Relaxed structures: InGaO3

Hydrostatic pressure was applied to InGaO3. The atoms and the lattice relaxed at each pressure.

InGaO3 (C2/m), at 2.5 GPa, relaxed in PBE (VASP):
{"group": "C2/m", "cell": {"a": 13.083, "b": 3.255, "c": 6.062, "beta": 101.77}, "sites": [["Ga", "4i", 0.0905, 0, 0.7936], ["In", "4i", 0.1535, 0.5, 0.3113], ["O", "4i", 0.0161, 0.5, 0.7483], ["O", "4i", 0.1607, 0, 0.0897], ["O", "4i", 0.1711, 0, 0.5685]]}

InGaO3 (C2/m), at 5 GPa, relaxed in PBE (VASP):
{"group": "C2/m", "cell": {"a": 12.974, "b": 3.242, "c": 6.031, "beta": 101.83}, "sites": [["Ga", "4i", 0.0907, 0, 0.7933], ["In", "4i", 0.1541, 0.5, 0.3098], ["O", "4i", 0.0158, 0.5, 0.7495], ["O", "4i", 0.163, 0, 0.0889], ["O", "4i", 0.1705, 0, 0.5667]]}

InGaO3 (C2/m), at 10 GPa, relaxed in PBE (VASP):
{"group": "C2/m", "cell": {"a": 12.773, "b": 3.22, "c": 5.982, "beta": 102.23}, "sites": [["Ga", "4i", 0.0919, 0, 0.7934], ["In", "4i", 0.1545, 0.5, 0.3073], ["O", "4i", 0.0161, 0.5, 0.7524], ["O", "4i", 0.1676, 0, 0.0885], ["O", "4i", 0.1692, 0, 0.5631]]}
